Crystal record: MgMnZn (P4/nmm)

This crystal was built from MgHfZn (P4/nmm) by replacing Hf by Mn.

r2SCAN: meta-GGA DFT (our DFT code), gave the structure
HSE06: hybrid DFT (our DFT code), relaxed for itself
PBEsol: plane-wave DFT (our DFT code), relaxed for itself
PET-OMat-S: machine-learned potential, relaxed for itself

Computing times, on virtual CPUs of a shared AMD EPYC server
Method | k-points | One run
r2SCAN (our DFT code) | 12×12×4 | 40 s on 1 CPU
PBEsol (our DFT code) | 12×12×4 | 25 s on 1 CPU
r2SCAN+rVV10 (our DFT code) | 12×12×4 | 52 s on 1 CPU
TM (VASP) | 12×12×4 | not given
HSE06 (our DFT code) | 10×10×3 | 48 s on 4 CPUs
PET-OMat-S | n/a | under 1 s on 1 CPU
PBEsol+DMFT (w2dynamics) | 16×16×4 | not given
One run is the wall time to compute the 6-atom cell from scratch, at fixed geometry with those k-points, plus any analysis of its bands, orbitals and charges, which differs between methods. DMFT's k-points and times are for primitive cells, which can have fewer atoms, and one run covers its bands and all the iterations of its loop.

The properties listed below are for a state with no moment on Mn. Bulk MgMnZn was computed without spin, since parallel spins gain little or nothing in it. At its relaxed geometry under PBEsol, an antiparallel start keeps its moments and ends about 5 meV per magnetic atom lower, which may be the k-mesh's error, so whether it is magnetic is left open. The formation energy's elemental references include antiferromagnetic fcc Mn. HSE06 tends to make a metal's bands too wide and its moments too large, so a GGA is often nearer to measurement. The density of states is a broadened average over interpolated bands, and can be 20% or more from the value at the Fermi level itself. A review of the runs doubts the formation energy from r2SCAN (our DFT code), r2SCAN+rVV10 (our DFT code) and HSE06 (our DFT code), as a missing or small moment may come from starting with too little spin, or none.

The crystal is tetragonal (P4/nmm). Its primitive cell in POSCAR format:
MgMnZn
1.0
2.8656 0 0
0 2.8656 0
0 0 10.7274
Mg Zn Mn
2 2 2
Direct
0.5 0 0.116
0 0.5 0.884
0.5 0 0.7003
0 0.5 0.2997
0.5 0 0.4476
0 0.5 0.5524

Formation energy (eV/atom): r2SCAN gives 0.198, HSE06 gives 0.741, PBEsol gives 0.039, PET-OMat-S gives 0.018
Volume per atom (Å³): r2SCAN gives 14.68, HSE06 gives 14.93, PBEsol gives 14.54, PET-OMat-S gives 16.01
Bulk modulus (GPa): PBEsol gives 89, PET-OMat-S gives 57
Density of states at E_F (states/eV per atom): r2SCAN gives 0.58, HSE06 gives 0.47, PBEsol gives 0.58
Shear modulus (GPa): PBEsol gives 48, PET-OMat-S gives 30
Debye temperature from elasticity (K): PBEsol gives 401, PET-OMat-S gives 322

It has no band gap in r2SCAN, and the states at the Fermi level are mainly Mn d. It has none in HSE06 either. Dynamical mean-field theory (PBEsol+DMFT in w2dynamics; U = 6 eV and J = 0.76 eV on Mn d) describes the paramagnet at 600 K. Such results depend on U and J. The paramagnet is a Fermi liquid. It has a mass enhancement of 1.9 and unscreened d moments of up to 0.8 μB.

At 0 K, PBEsol finds no imaginary vibration at the zone centre. In r2SCAN it is unstable against its elements.